Computed properties of Cd3SnSe2Te2 (Pmmm)

Cd3SnSe2Te2 was modelled from Pb3SnSe2Te2 (Pmmm; itself made from PbSe by substitution) by replacing Pb by Cd.

Method
The geometry is from r2SCAN (VASP, 500 eV cutoff) under symmetry constraints. Values from PBEsol (VASP) and the machine-learned potential PET-MAD-S 1.6 follow a separate relaxation.

Computing times, on virtual CPUs of a shared server
Method | k-points | One run
r2SCAN (VASP) | 9×6×4 | not given
r2SCAN (GPAW) | 9×6×4 | 4 min on 8 CPUs
PBEsol (VASP) | 9×6×4 | not given
PET-MAD-S 1.6 | n/a | under 1 s on 1 CPU
One run is the wall time to compute the 8-atom cell from scratch, at fixed geometry with those k-points, plus any analysis of its bands, orbitals and charges, which differs between methods.

A machine-learned potential finds that this structure, once disturbed, distorts and gains at least 24 meV per atom. The density of states is a broadened average over interpolated bands, and can be 20% or more from the value at the Fermi level itself.

Structure
The crystal is orthorhombic (Pmmm). Its primitive cell in POSCAR format:
Cd3SnSe2Te2
1.0
4.2179 0 0
0 5.9932 0
0 0 8.4082
Se Sn Te Cd
2 1 2 3
Direct
0.5 0 0.2559
0.5 0 0.7441
0 0 0
0 0.5 0
0 0.5 0.5
0.5 0.5 0.2531
0 0 0.5
0.5 0.5 0.7469

Properties
Property | r2SCAN | PBEsol | PET-MAD-S 1.6
Formation energy (eV/atom) | −0.455 | −0.353 | −0.461
Volume per atom (Å³) | 26.57 | 25.64 | 26.60
Density of states at E_F (states/eV per atom) | 0.15 | 0.17 | n/a

It has no band gap in r2SCAN, and the states at the Fermi level are mainly Te p, Cd s and Sn s.

Stability
At 0 K, PET-MAD-S 1.6 finds it unstable, with imaginary vibration at the zone centre (down to 50i cm⁻¹).